Crystal record: FeCr3S8 (R-3)

FeCr3S8 was built from FeCo3S8 (R-3) by replacing Co by Cr.

Method
We optimised the atoms and lattice with plane-wave PBEsol in VASP, keeping the symmetry. For comparison we relaxed it with the machine-learned potential MACE-MPA-0.

Computing times, on virtual CPUs of a shared server
Method | k-points | One run
PBEsol (VASP) | 6×6×6 | 1.9 min on 16 CPUs
MACE-MPA-0 | n/a | under 1 s on 1 CPU
One run is the wall time to compute the 12-atom cell from scratch, at fixed geometry with those k-points, plus any analysis of its bands, orbitals and charges, which differs between methods.

The formation energy's elemental references include the S8 molecule. The density of states is a broadened average over interpolated bands, and can be 20% or more from the value at the Fermi level itself. The spins were started parallel, and another order may lie lower.

Structure
data_FeCr3S8
_symmetry_space_group_name_H-M 'R-3'
_symmetry_Int_Tables_number 148
_cell_length_a 7.804
_cell_length_b 7.804
_cell_length_c 9.683
_cell_angle_alpha 90
_cell_angle_beta 90
_cell_angle_gamma 120
loop_
_atom_site_label
_atom_site_fract_x
_atom_site_fract_y
_atom_site_fract_z
S1 0.2464 0.0063 0.1247
S2 0 0 0.3769
Fe1 0 0 0
Cr1 0 0.5 0

Properties
Property | Method and value
Formation energy (eV/atom) | PBEsol gives −0.580, MACE-MPA-0 gives −0.458
Spin moment per atom (μB) | PBEsol gives 0.51
Volume per atom (Å³) | PBEsol gives 14.18, MACE-MPA-0 gives 14.96
Bulk modulus (GPa) | MACE-MPA-0 gives 90
Density of states within 0.4 eV of E_F (states/eV per atom) | PBEsol gives 0.37

It has no band gap in PBEsol, and the states at the Fermi level are mainly Cr d and S p. Local-orbital PBEsol in the program SIESTA disagrees on the formation energy, giving −0.781 eV/atom.

Stability
At 0 K, MACE-MPA-0 finds no imaginary vibration at the zone centre.